In4AlSbAs6 (C222)

This crystal was derived from In2GaAs3 (I-4m2) by replacing 50% of the Ga by Al in an ordered pattern, then replacing Ga by Sb.

Method
GPAW relaxed the cell in PBE, with GPAW's PBE PAW data sets, plane waves to 550 eV, Gaussian smearing of 0.1 eV. That geometry also served for LAK (VASP). A copy was also relaxed with the machine-learned potential PET-OMAD-S.

Computing times, on virtual CPUs of a shared server
Method | k-points | One run
PBE (GPAW) | 5×5×5 | 3.8 min on 8 CPUs
LAK (VASP) | 5×5×5 | not given
HSE06 (VASP) | 3×3×3 | not given
PET-OMAD-S | n/a | under 1 s on 1 CPU
One run is the wall time to compute the 12-atom cell from scratch, at fixed geometry with those k-points, plus any analysis of its bands, orbitals and charges, which differs between methods.

The density of states is a broadened average over interpolated bands, and can be 20% or more from the value at the Fermi level itself.

Properties
Formation energy (eV/atom): PBE gives −0.155, PET-OMAD-S gives −0.100
Volume per atom (Å³): PBE gives 29.26, PET-OMAD-S gives 28.07
Density of states within 0.4 eV of E_F (states/eV per atom): PBE gives 0.20, LAK gives 0.16

It has no band gap in PBE. The tight-binding model GFN1-xTB has no result, as it failed a test of convergence.

Stability
At 0 K, PET-OMAD-S finds almost no stiffness against one strain.

Structure
The crystal is orthorhombic (C222). Its primitive cell in extended XYZ format, in Å:
12
Lattice="-4.39 4.39 0 -4.3802 -4.3802 0 2.1901 2.1901 9.1313" pbc="T T T"
Al 0 0 0
Sb -4.385 0.005 0
As -2.164 4.354 4.566
As -2.226 0.036 4.566
As -4.404 2.388 1.481
As -4.366 -2.378 1.481
As -4.578 2.214 7.65
As 0.188 2.176 7.65
In 0 0 6.069
In -4.385 0.005 6.143
In -2.195 2.195 2.989
In -2.19 -2.19 3.062